Relaxed structures: ZrTiSe4

The amount of Bi in strained ZrTiSe4 was varied, by putting it in place of one Se atom (next to 2 Ti and 1 Zr) in cells of 24, 12 and 6 atoms. In each cell the atoms and the lattice normal to the strained plane relaxed.

ZrTiSe4 (P2/m), under -1.5% of biaxial strain in the (100) plane, relaxed in PBE+D3(BJ) (VASP):
{"group": "P2/m", "cell": {"a": 5.972, "b": 3.559, "c": 6.171, "beta": 90.06}, "sites": [["Se", "2m", 0.2729, 0, 0.3215], ["Se", "2n", 0.2633, 0.5, 0.8454], ["Ti", "1a", 0, 0, 0], ["Zr", "1f", 0, 0.5, 0.5]]}

Bi substituting for Se (next to 2 Ti and 1 Zr) in ZrTiSe4 (P2/m), under -1.5% of biaxial strain in the (100) plane, 6.25% Bi, relaxed in PBE+D3(BJ) (VASP):
24
Lattice="0 -6.1804 -6.1022 0 -6.162 6.0689 -7.1177 0.0092 6.0855" pbc="T T T"
Se -1.78 -5.211 -1.604
Zr -1.789 -9.269 -0.031
Ti -3.572 -6.164 -0.036
Zr -1.77 -3.098 -0.014
Ti -0.095 -6.204 0.11
Se -3.544 -10.359 1.638
Se -1.826 -7.155 1.594
Se -5.338 -7.107 1.572
Se -3.566 -4.197 1.619
Se -1.733 -0.984 1.611
Se -0.015 -4.188 1.655
Bi -5.338 -5.215 4.083
Se -7.109 -8.085 4.443
Se -3.568 -8.085 4.443
Se -7.098 -2.018 4.442
Se -3.578 -2.018 4.442
Se -5.338 -11.359 4.457
Se -1.779 -5.202 4.481
Zr -5.338 -9.24 6.047
Ti -3.464 -6.195 6.196
Zr -5.338 -3.018 6.172
Se -7.111 -10.359 7.687
Se -5.338 -7.104 7.656
Ti -7.104 -6.146 12.135

Bi substituting for Se (next to 2 Ti and 1 Zr) in ZrTiSe4 (P2/m), under -1.5% of biaxial strain in the (100) plane, 12.5% Bi, relaxed in PBE+D3(BJ) (VASP):
12
Lattice="3.5588 -0.0331 -6.1868 3.5588 0.0331 6.1868 3.5588 -6.1713 -0.0408" pbc="T T T"
Zr 5.338 -3.064 -6.115
Ti 3.615 -0.062 -6.097
Bi 8.897 -5.193 -2.035
Se 5.338 -5.204 -1.611
Se 3.549 -1.975 -1.647
Se 7.127 -1.975 -1.647
Zr 5.338 -3.081 -0.029
Ti 3.502 -0.029 0.09
Se 3.565 -4.205 1.631
Se 7.112 -4.205 1.631
Se 5.338 -0.964 1.582
Se 1.779 -0.967 1.67

Bi substituting for Se (next to 2 Ti and 1 Zr) in ZrTiSe4 (P2/m), under -1.5% of biaxial strain in the (100) plane, 25% Bi, relaxed in PBE+D3(BJ) (VASP):
6
Lattice="-3.5588 0 0 0 0.0017 -6.4084 0 -6.1712 -0.0055" pbc="T T T"
Zr -1.779 -3.013 -6.315
Ti 0 -0.022 -6.244
Se 0 -4.188 -4.721
Se -1.779 -0.955 -4.714
Bi -1.779 -5.234 -2.015
Se 0 -2.01 -1.637
